Crystal record: NbCoSi (P4/nmm)

The starting structure is a calculated one from the Alexandria database (agm002355636).

How was it computed?
The geometry is from r2SCAN (our DFT code, 500 eV cutoff) under symmetry constraints. Values from the hybrid HSE06 (our DFT code) follow a separate relaxation.

Computing times, on virtual CPUs of a shared AMD EPYC server
Method | k-points | One run
r2SCAN (our DFT code) | 11×11×6 | 42 s on 1 CPU
rMS-RPBEl (VASP) | 11×11×6 | not given
TPSS (VASP) | 11×11×6 | not given
HSE06 (our DFT code) | 9×9×5 | 36 s on 4 CPUs
One run is the wall time to compute the 6-atom cell from scratch, at fixed geometry with those k-points, plus any analysis of its bands, orbitals and charges, which differs between methods.

The properties listed below are for a state with no moment on Co. The plasma energy is the unscreened one, from the bands' slopes on the Fermi surface, which was sampled on a fine grid of its own, and not on the k-mesh. It is not the plasmon's energy, which is shifted by transitions between bands. Among metals that have been measured, Drude fits to optical data mostly come within 10% of such values for simple and noble metals. They are up to about 40% lower for transition metals and their compounds, and lower still for strongly correlated ones. The mean over directions is a root mean square. The resistivity is only the part that phonons cause in a perfect, ordered crystal, by the Boltzmann equation with harmonic phonons and no thermal expansion. In tests, half of 74 compounds measured 1.1 to 2 times r2SCAN's value, or 1.2 to 2.1 times PBEsol's, in part from their defects. A quarter measured more, carbides often several times as much, and a few about a third less than was computed. The mean over directions is the inverse of the mean conductivity, and is near a polycrystal's value. HSE06 tends to make a metal's bands too wide and its moments too large, so a GGA is often nearer to measurement.

Where are the atoms?
The crystal is tetragonal (P4/nmm). Its primitive cell in extended XYZ format, in Å:
6
Lattice="3.5954 0 0 0 3.5954 0 0 0 6.1985" pbc="T T T"
Si 1.798 0 4.791
Si 0 1.798 1.407
Co 0 0 0
Co 1.798 1.798 0
Nb 1.798 0 2.114
Nb 0 1.798 4.084

What does the calculation predict?
Formation energy (eV/atom): r2SCAN gives −0.657, HSE06 gives −0.591
Volume per atom (Å³): r2SCAN gives 13.35, HSE06 gives 13.17
Resistivity from phonons at 300 K (mean over directions), in μΩ cm: r2SCAN gives 26.3
Drude plasma energy (mean over directions), in eV: r2SCAN gives 2.70

It has no band gap in r2SCAN, and the states at the Fermi level are mainly Nb d and Co d. It has none in HSE06 either.

What is known of its stability?
At 0 K, r2SCAN finds no imaginary vibration in a supercell of 192 atoms.